Relaxed structures: Ca2Cu3AlGe4

In Ca2Cu3AlGe4, every Ge atom was replaced by Ga, Sn or Pb. Each began in the structure of Ca2Cu3AlGe4, and the atoms and the lattice relaxed within its symmetry.

Ca2Cu3AlGe4 (P-4m2), relaxed in PBEsol (GPAW):
{"group": "P-4m2", "cell": {"a": 4.028, "c": 10.771}, "sites": [["Al", "1b", 0.5, 0.5, 0], ["Ca", "2g", 0, 0.5, 0.2545], ["Cu", "1a", 0, 0, 0], ["Cu", "2g", 0, 0.5, 0.6354], ["Ge", "1c", 0.5, 0.5, 0.5], ["Ge", "1d", 0, 0, 0.5], ["Ge", "2g", 0, 0.5, 0.8562]]}

Ca2Cu3AlGa4 (P-4m2), relaxed in PBEsol (GPAW):
{"group": "P-4m2", "cell": {"a": 4.008, "c": 11.009}, "sites": [["Al", "1b", 0.5, 0.5, 0], ["Ca", "2g", 0, 0.5, 0.2558], ["Cu", "1a", 0, 0, 0], ["Cu", "2g", 0, 0.5, 0.6351], ["Ga", "1c", 0.5, 0.5, 0.5], ["Ga", "1d", 0, 0, 0.5], ["Ga", "2g", 0, 0.5, 0.8546]]}

Ca2Cu3AlSn4 (P-4m2), unstable to distortion according to a learned potential, relaxed in PBEsol (GPAW):
{"group": "P-4m2", "cell": {"a": 4.277, "c": 11.507}, "sites": [["Al", "1b", 0.5, 0.5, 0], ["Ca", "2g", 0, 0.5, 0.2536], ["Cu", "1a", 0, 0, 0], ["Cu", "2g", 0, 0.5, 0.6385], ["Sn", "1c", 0.5, 0.5, 0.5], ["Sn", "1d", 0, 0, 0.5], ["Sn", "2g", 0, 0.5, 0.8569]]}

Ca2Cu3AlPb4 (P-4m2), unstable to distortion according to a learned potential, relaxed in PBEsol (GPAW):
{"group": "P-4m2", "cell": {"a": 4.416, "c": 11.718}, "sites": [["Al", "1b", 0.5, 0.5, 0], ["Ca", "2g", 0, 0.5, 0.251], ["Cu", "1a", 0, 0, 0], ["Cu", "2g", 0, 0.5, 0.6395], ["Pb", "1c", 0.5, 0.5, 0.5], ["Pb", "1d", 0, 0, 0.5], ["Pb", "2g", 0, 0.5, 0.8577]]}

Ca2Cu3AlSn4 (P-4m2), held on the lattice of Ca2Cu3AlGe4, relaxed in r2SCAN (VASP):
{"group": "P-4m2", "cell": {"a": 4.046, "c": 10.779}, "sites": [["Al", "1b", 0.5, 0.5, 0], ["Ca", "2g", 0, 0.5, 0.2524], ["Cu", "1a", 0, 0, 0], ["Cu", "2g", 0, 0.5, 0.6388], ["Sn", "1c", 0.5, 0.5, 0.5], ["Sn", "1d", 0, 0, 0.5], ["Sn", "2g", 0, 0.5, 0.8566]]}

Ca2Cu3AlSn4 (P-4m2), held on the lattice of Ca2Cu3AlGe4, relaxed in PBEsol (GPAW):
{"group": "P-4m2", "cell": {"a": 4.028, "c": 10.772}, "sites": [["Al", "1b", 0.5, 0.5, 0], ["Ca", "2g", 0, 0.5, 0.2529], ["Cu", "1a", 0, 0, 0], ["Cu", "2g", 0, 0.5, 0.6388], ["Sn", "1c", 0.5, 0.5, 0.5], ["Sn", "1d", 0, 0, 0.5], ["Sn", "2g", 0, 0.5, 0.8559]]}
